Relaxed structures: MoReS4

Biaxial strain was applied to MoReS4 in the (001) plane. Positive strain is tensile. Indices refer to the conventional cell of the ordered crystal (Pm). On the hexagonal axes of the simpler crystal in which Mo and Re aren't told apart, (001) is of the type {0001}. The atoms and the rest of the lattice relaxed, so that the only stress is the imposed one.

MoReS4 (Pm), +1% biaxial strain in the (001) plane, relaxed in PBE+D3(BJ) (VASP):
{"group": "Pm", "cell": {"a": 5.516, "b": 3.146, "c": 6.233, "beta": 107.08}, "sites": [["Mo", "1b", 0.5184, 0.5, 0.0014], ["Re", "1a", 0.981, 0, 0.0001], ["S", "1a", 0.5763, 0, 0.7289], ["S", "1a", 0.7573, 0, 0.2724], ["S", "1b", 0.0844, 0.5, 0.7485], ["S", "1b", 0.2506, 0.5, 0.2527]]}

MoReS4 (Pm), +2% biaxial strain in the (001) plane, relaxed in PBE+D3(BJ) (VASP):
{"group": "Pm", "cell": {"a": 5.57, "b": 3.177, "c": 6.193, "beta": 107.4}, "sites": [["Mo", "1b", 0.5179, 0.5, 0.0013], ["Re", "1a", 0.9818, 0, 0.0002], ["S", "1a", 0.5769, 0, 0.7301], ["S", "1a", 0.7572, 0, 0.2711], ["S", "1b", 0.0839, 0.5, 0.7491], ["S", "1b", 0.2503, 0.5, 0.2522]]}

MoReS4 (Pm), +3% biaxial strain in the (001) plane, relaxed in PBE+D3(BJ) (VASP):
{"group": "Pm", "cell": {"a": 5.625, "b": 3.208, "c": 6.151, "beta": 107.7}, "sites": [["Mo", "1b", 0.5165, 0.5, 0.0011], ["Re", "1a", 0.9836, 0, 0.0003], ["S", "1a", 0.5779, 0, 0.732], ["S", "1a", 0.757, 0, 0.2691], ["S", "1b", 0.0832, 0.5, 0.7495], ["S", "1b", 0.2496, 0.5, 0.2519]]}

MoReS4 (Pm), +3% biaxial strain in the (001) plane, other dimensions held, relaxed in PBE+D3(BJ) (VASP):
{"group": "Pm", "cell": {"a": 5.625, "b": 3.208, "c": 6.289, "beta": 107.27}, "sites": [["Mo", "1b", 0.5169, 0.5, 0.0011], ["Re", "1a", 0.9832, 0, 0.0003], ["S", "1a", 0.58, 0, 0.7376], ["S", "1a", 0.7549, 0, 0.2637], ["S", "1b", 0.0852, 0.5, 0.755], ["S", "1b", 0.2477, 0.5, 0.2463]]}
